Relaxed structures: RuIr3

Films of RuIr3 with (11-20) faces were cut to different thicknesses. Each has the bulk's composition, and bare surfaces. Indices refer to the conventional cell of the ordered crystal (R-3m). On the cubic axes of the simpler crystal in which Ru and Ir aren't told apart, (11-20) is of the type {110}. The in-plane lattice was held at the bulk's, and all atoms relaxed.

The (11-20) surface of RuIr3 (R-3m), 4.0 Å film, relaxed in r2SCAN (VASP):
12
Lattice="9.0052 0.0011 0 -0.8171 4.625 0 0 0 15.6982" pbc="T T F"
Ir 4.503 0.001 6.595
Ir 2.035 1.14 6.605
Ru -0.409 2.312 6.629
Ir 6.153 3.486 6.605
Ru 0 0 7.849
Ir 6.583 1.19 7.849
Ir 4.094 2.313 7.849
Ir 1.605 3.436 7.849
Ir 4.503 0.001 9.103
Ir 2.035 1.14 9.093
Ru -0.409 2.312 9.069
Ir 6.153 3.486 9.093

The (11-20) surface of RuIr3 (R-3m), 4.0 Å film, relaxed in PBEsol (Quantum ESPRESSO):
12
Lattice="8.9473 -0.0002 0 -0.8125 4.599 0 0 0 15.6982" pbc="T T F"
Ir 4.474 0 6.597
Ir 2.022 1.131 6.607
Ru -0.406 2.3 6.635
Ir 6.113 3.467 6.607
Ru 0 0 7.849
Ir 6.537 1.18 7.849
Ir 4.067 2.299 7.849
Ir 1.598 3.419 7.849
Ir 4.474 0 9.101
Ir 2.022 1.131 9.091
Ru -0.406 2.3 9.063
Ir 6.113 3.467 9.091

The (11-20) surface of RuIr3 (R-3m), 5.4 Å film, relaxed in r2SCAN (VASP):
16
Lattice="9.0052 0.0011 0 -0.8171 4.625 0 0 0 17.0473" pbc="T T F"
Ir 4.503 0.001 6.66
Ir 1.999 1.137 6.673
Ru -0.409 2.312 6.698
Ir 6.189 3.489 6.673
Ir 6.556 1.177 7.647
Ir 1.632 3.449 7.647
Ru 0 0 7.747
Ir 4.094 2.313 7.663
Ru -0.409 2.312 9.301
Ir 4.503 0.001 9.384
Ir 2.041 1.137 9.401
Ir 6.147 3.489 9.401
Ru 0 0 10.35
Ir 6.597 1.176 10.375
Ir 4.094 2.313 10.387
Ir 1.591 3.45 10.375

The (11-20) surface of RuIr3 (R-3m), 5.4 Å film, relaxed in PBEsol (Quantum ESPRESSO):
16
Lattice="8.9473 -0.0002 0 -0.8125 4.599 0 0 0 17.0473" pbc="T T F"
Ir 4.474 0 6.666
Ir 1.99 1.133 6.682
Ru -0.406 2.3 6.706
Ir 6.145 3.465 6.682
Ir 6.515 1.168 7.673
Ir 4.067 2.299 7.701
Ir 1.619 3.431 7.673
Ru 0 0 7.765
Ir 4.474 0 9.347
Ru -0.406 2.3 9.282
Ir 2.026 1.131 9.375
Ir 6.109 3.467 9.375
Ru 0 0 10.342
Ir 6.551 1.166 10.365
Ir 4.067 2.299 10.381
Ir 1.584 3.433 10.365

The (11-20) surface of RuIr3 (R-3m), 6.7 Å film, relaxed in r2SCAN (VASP):
20
Lattice="9.0052 0.0011 0 -0.8171 4.625 0 0 0 18.3964" pbc="T T F"
Ir 4.503 0.001 6.612
Ir 2.025 1.133 6.628
Ru -0.409 2.312 6.639
Ir 6.163 3.493 6.628
Ru 0 0 7.797
Ir 6.577 1.191 7.752
Ir 4.094 2.313 7.761
Ir 1.611 3.435 7.752
Ir 4.503 0.001 9.198
Ir 2.027 1.14 9.198
Ru -0.409 2.312 9.198
Ir 6.161 3.486 9.198
Ru 0 0 10.599
Ir 6.577 1.191 10.644
Ir 4.094 2.313 10.636
Ir 1.611 3.435 10.644
Ir 4.503 0.001 11.784
Ir 2.025 1.133 11.768
Ru -0.409 2.312 11.758
Ir 6.163 3.493 11.768

The (11-20) surface of RuIr3 (R-3m), 6.7 Å film, relaxed in PBEsol (Quantum ESPRESSO):
20
Lattice="8.9473 -0.0002 0 -0.8125 4.599 0 0 0 18.3964" pbc="T T F"
Ir 4.474 0 6.625
Ir 2.012 1.13 6.64
Ir 6.123 3.469 6.64
Ru -0.406 2.3 6.653
Ru 0 0 7.81
Ir 6.534 1.179 7.779
Ir 4.067 2.299 7.784
Ir 1.601 3.42 7.779
Ir 4.474 0 9.198
Ir 2.013 1.132 9.198
Ru -0.406 2.3 9.198
Ir 6.121 3.467 9.198
Ru 0 0 10.586
Ir 6.534 1.179 10.617
Ir 4.067 2.299 10.613
Ir 1.601 3.42 10.617
Ru -0.406 2.3 11.743
Ir 4.474 0 11.771
Ir 2.012 1.13 11.756
Ir 6.123 3.469 11.756

The (11-20) surface of RuIr3 (R-3m), 8.1 Å film, relaxed in r2SCAN (VASP):
24
Lattice="9.0052 0.0011 0 -0.8171 4.625 0 0 0 19.7455" pbc="T T F"
Ir 4.503 0.001 6.602
Ir 2.041 1.152 6.611
Ru -0.409 2.312 6.642
Ir 6.147 3.474 6.611
Ru 0 0 7.802
Ir 6.583 1.177 7.84
Ir 4.094 2.313 7.834
Ir 1.605 3.45 7.84
Ir 4.503 0.001 9.188
Ir 2.011 1.141 9.18
Ru -0.409 2.312 9.192
Ir 6.177 3.485 9.18
Ru 0 0 10.553
Ir 6.586 1.173 10.565
Ir 4.094 2.313 10.558
Ir 1.602 3.453 10.565
Ir 4.503 0.001 11.912
Ir 2.013 1.137 11.906
Ru -0.409 2.312 11.944
Ir 6.175 3.489 11.906
Ru 0 0 13.103
Ir 6.555 1.162 13.134
Ir 4.094 2.313 13.143
Ir 1.633 3.464 13.134

The (11-20) surface of RuIr3 (R-3m), 8.1 Å film, relaxed in PBEsol (Quantum ESPRESSO):
24
Lattice="8.9473 -0.0002 0 -0.8125 4.599 0 0 0 19.7455" pbc="T T F"
Ir 4.474 0 6.619
Ir 2.025 1.145 6.629
Ir 6.109 3.454 6.629
Ru -0.406 2.3 6.657
Ru 0 0 7.821
Ir 4.067 2.299 7.843
Ir 6.539 1.166 7.851
Ir 1.596 3.432 7.851
Ir 4.474 0 9.199
Ir 1.998 1.135 9.194
Ru -0.406 2.3 9.194
Ir 6.136 3.464 9.194
Ir 4.067 2.299 10.546
Ru 0 0 10.552
Ir 6.543 1.164 10.551
Ir 1.592 3.435 10.551
Ir 4.474 0 11.902
Ir 2.002 1.133 11.895
Ru -0.406 2.3 11.924
Ir 6.133 3.466 11.895
Ru 0 0 13.089
Ir 6.516 1.154 13.116
Ir 4.067 2.299 13.127
Ir 1.619 3.444 13.116
